Relaxed structures: SO2

In SO2, every S atom was replaced by Se or Te. Each began in the structure of SO2, and the atoms and the lattice relaxed within its symmetry.

SO2 (P21), relaxed in PBEsol+D3 (SIESTA):
{"group": "P2_1", "cell": {"a": 3.856, "b": 4.268, "c": 6.04, "beta": 100.57}, "sites": [["O", "2a", 0.2112, 0.7255, 0.3935], ["O", "2a", 0.2154, 0.5258, 0.8909], ["S", "2a", 0.127, 0.016, 0.2636]]}

SeO2 (P21), relaxed in r2SCAN+D3(BJ) (VASP) (doubtful):
{"group": "P2_1", "cell": {"a": 3.889, "b": 4.503, "c": 5.247, "beta": 92.28}, "sites": [["O", "2a", 0.1948, 0.0984, 0.124], ["O", "2a", 0.2004, 0.7029, 0.4757], ["Se", "2a", 0.1003, 0.4314, 0.7171]]}

SeO2 (P21), relaxed in rev-vdW-DF2 (VASP):
{"group": "P2_1", "cell": {"a": 3.855, "b": 4.664, "c": 5.074, "beta": 91.2}, "sites": [["O", "2a", 0.2002, 0.0986, 0.1076], ["O", "2a", 0.2002, 0.6997, 0.462], ["Se", "2a", 0.1055, 0.4344, 0.724]]}

SeO2 (P21), relaxed in PBEsol+D3 (SIESTA) (doubtful: it relaxed to a cell whose proportions differ from the given one's by over 8%):
{"group": "P2_1", "cell": {"a": 3.744, "b": 4.68, "c": 4.959, "beta": 90.56}, "sites": [["O", "2a", 0.2101, 0.1074, 0.0982], ["O", "2a", 0.2151, 0.6953, 0.4467], ["Se", "2a", 0.1106, 0.43, 0.7314]]}

TeO2 (P-421m), relaxed in r2SCAN+D3(BJ) (VASP) (doubtful):
{"group": "P-42_1m", "cell": {"a": 4.829, "c": 4.351}, "sites": [["O", "4e", 0.1962, 0.6962, 0.8456], ["Te", "2c", 0, 0.5, 0.1502]]}

TeO2 (P-421m), relaxed in rev-vdW-DF2 (VASP):
{"group": "P-42_1m", "cell": {"a": 4.905, "c": 4.178}, "sites": [["O", "4e", 0.1959, 0.6959, 0.8303], ["Te", "2c", 0, 0.5, 0.1544]]}
